Relaxed structures: HgF2

A uniaxial stress strained HgF2 along [111]. Positive strain is tensile. The atoms and the rest of the lattice relaxed, so that the only stress is the imposed one.

HgF2 (Fm-3m), relaxed in PBE+D3(BJ) (SIESTA):
{"group": "Fm-3m", "cell": {"a": 5.592}, "sites": [["F", "8c", 0.25, 0.25, 0.25], ["Hg", "4a", 0, 0, 0]]}

HgF2 (Fm-3m), -0.8% uniaxial strain along [111], relaxed in r2SCAN (VASP):
{"group": "R-3m", "cell": {"a": 3.947, "c": 9.557}, "sites": [["F", "6c", 0, 0, 0.2503], ["Hg", "3a", 0, 0, 0]]}

HgF2 (Fm-3m), -0.8% uniaxial strain along [111], relaxed in PBEsol (GPAW):
{"group": "R-3m", "cell": {"a": 3.937, "c": 9.531}, "sites": [["F", "6c", 0, 0, 0.2502], ["Hg", "3a", 0, 0, 0]]}

HgF2 (Fm-3m), -0.8% uniaxial strain along [111], relaxed in PBE+D3(BJ) (SIESTA):
{"group": "R-3m", "cell": {"a": 3.969, "c": 9.609}, "sites": [["F", "6c", 0, 0, 0.2504], ["Hg", "3a", 0, 0, 0]]}

HgF2 (Fm-3m), -1.6% uniaxial strain along [111], relaxed in r2SCAN (VASP):
{"group": "R-3m", "cell": {"a": 3.962, "c": 9.48}, "sites": [["F", "6c", 0, 0, 0.2505], ["Hg", "3a", 0, 0, 0]]}

HgF2 (Fm-3m), -1.6% uniaxial strain along [111], relaxed in PBEsol (GPAW):
{"group": "R-3m", "cell": {"a": 3.952, "c": 9.454}, "sites": [["F", "6c", 0, 0, 0.2505], ["Hg", "3a", 0, 0, 0]]}

HgF2 (Fm-3m), -1.6% uniaxial strain along [111], relaxed in PBE+D3(BJ) (SIESTA):
{"group": "R-3m", "cell": {"a": 3.984, "c": 9.531}, "sites": [["F", "6c", 0, 0, 0.2509], ["Hg", "3a", 0, 0, 0]]}

HgF2 (Fm-3m), -2.4% uniaxial strain along [111], relaxed in r2SCAN (VASP):
{"group": "R-3m", "cell": {"a": 3.978, "c": 9.403}, "sites": [["F", "6c", 0, 0, 0.2509], ["Hg", "3a", 0, 0, 0]]}

HgF2 (Fm-3m), -2.4% uniaxial strain along [111], relaxed in PBEsol (GPAW):
{"group": "R-3m", "cell": {"a": 3.968, "c": 9.378}, "sites": [["F", "6c", 0, 0, 0.2507], ["Hg", "3a", 0, 0, 0]]}

HgF2 (Fm-3m), -2.4% uniaxial strain along [111], relaxed in PBE+D3(BJ) (SIESTA):
{"group": "R-3m", "cell": {"a": 4.0, "c": 9.454}, "sites": [["F", "6c", 0, 0, 0.2515], ["Hg", "3a", 0, 0, 0]]}

HgF2 (Fm-3m), -2.4% uniaxial strain along [111], other dimensions held, relaxed in r2SCAN (VASP):
{"group": "R-3m", "cell": {"a": 3.933, "c": 9.403}, "sites": [["F", "6c", 0, 0, 0.2509], ["Hg", "3a", 0, 0, 0]]}

HgF2 (Fm-3m), -2.4% uniaxial strain along [111], other dimensions held, relaxed in PBEsol (GPAW):
{"group": "R-3m", "cell": {"a": 3.922, "c": 9.378}, "sites": [["F", "6c", 0, 0, 0.2508], ["Hg", "3a", 0, 0, 0]]}

HgF2 (Fm-3m), -2.4% uniaxial strain along [111], other dimensions held, relaxed in PBE+D3(BJ) (SIESTA):
{"group": "R-3m", "cell": {"a": 3.954, "c": 9.454}, "sites": [["F", "6c", 0, 0, 0.2513], ["Hg", "3a", 0, 0, 0]]}
